Relaxed structures: Cu2InAlS2Se2

In Cu2InAlS2Se2, a fraction x of the In atoms was replaced by Sc. Every composition used one cell of 16 atoms with 2 of these sites, and the atoms and the lattice relaxed.

Cu2InAlS2Se2 (C2), relaxed in HSE06 (VASP):
{"group": "C2", "cell": {"a": 7.884, "b": 11.1, "c": 5.579, "beta": 134.81}, "sites": [["Al", "2b", 0, 0.2709, 0.5], ["Cu", "2a", 0, 0.0008, 0], ["Cu", "2b", 0, 0.7774, 0.5], ["In", "2a", 0, 0.5138, 0], ["S", "4c", 0.2487, 0.384, 0.5149], ["Se", "4c", 0.2321, 0.1479, 0.9956]]}

Cu2InAlS2Se2 (C2), relaxed in PBEsol (GPAW):
{"group": "C2", "cell": {"a": 7.777, "b": 11.053, "c": 5.51, "beta": 134.75}, "sites": [["Al", "2b", 0, 0.2292, 0.5], ["Cu", "2a", 0, 0.9999, 0], ["Cu", "2b", 0, 0.7216, 0.5], ["In", "2a", 0, 0.4866, 0], ["S", "4c", 0.2348, 0.1159, 0.4759], ["Se", "4c", 0.2274, 0.8521, 0.9948]]}

Cu4ScInAl2S4Se4 (C2), relaxed in PBEsol (GPAW):
{"group": "C2", "cell": {"a": 7.819, "b": 11.109, "c": 7.698, "beta": 91.14}, "sites": [["Al", "4c", 0.2427, 0.7315, 0.7551], ["Cu", "2a", 0, 0.9963, 0], ["Cu", "2b", 0, 0.4959, 0.5], ["Cu", "4c", 0.247, 0.2187, 0.7428], ["In", "2a", 0, 0.4874, 0], ["S", "4c", 0.2343, 0.6147, 0.5113], ["S", "4c", 0.2378, 0.1151, 0.9993], ["Sc", "2b", 0, 0.9982, 0.5], ["Se", "4c", 0.001, 0.3497, 0.2684], ["Se", "4c", 0.0078, 0.8546, 0.2398]]}

Cu2ScAlS2Se2 (C2), relaxed in HSE06 (VASP):
{"group": "C2", "cell": {"a": 7.735, "b": 11.254, "c": 5.464, "beta": 133.72}, "sites": [["Al", "2b", 0, 0.232, 0.5], ["Cu", "2a", 0, 0.994, 0], ["Cu", "2b", 0, 0.7187, 0.5], ["S", "4c", 0.2288, 0.1149, 0.4794], ["Sc", "2a", 0, 0.495, 0], ["Se", "4c", 0.2437, 0.8519, 0.0032]]}

Cu2ScAlS2Se2 (C2), relaxed in PBEsol (GPAW):
{"group": "C2", "cell": {"a": 7.597, "b": 11.182, "c": 5.337, "beta": 132.95}, "sites": [["Al", "2b", 0, 0.234, 0.5], ["Cu", "2a", 0, 0.9925, 0], ["Cu", "2b", 0, 0.7156, 0.5], ["S", "4c", 0.2266, 0.1139, 0.4679], ["Sc", "2a", 0, 0.4992, 0], ["Se", "4c", 0.2371, 0.8521, 0.9902]]}

Cu2ScAlS2Se2 (C2), relaxed in r2SCAN (VASP):
{"group": "C2", "cell": {"a": 7.673, "b": 11.229, "c": 5.409, "beta": 133.45}, "sites": [["Al", "2b", 0, 0.2325, 0.5], ["Cu", "2a", 0, 0.9939, 0], ["Cu", "2b", 0, 0.7169, 0.5], ["S", "4c", 0.2272, 0.115, 0.472], ["Sc", "2a", 0, 0.4965, 0], ["Se", "4c", 0.2397, 0.8517, 0.998]]}
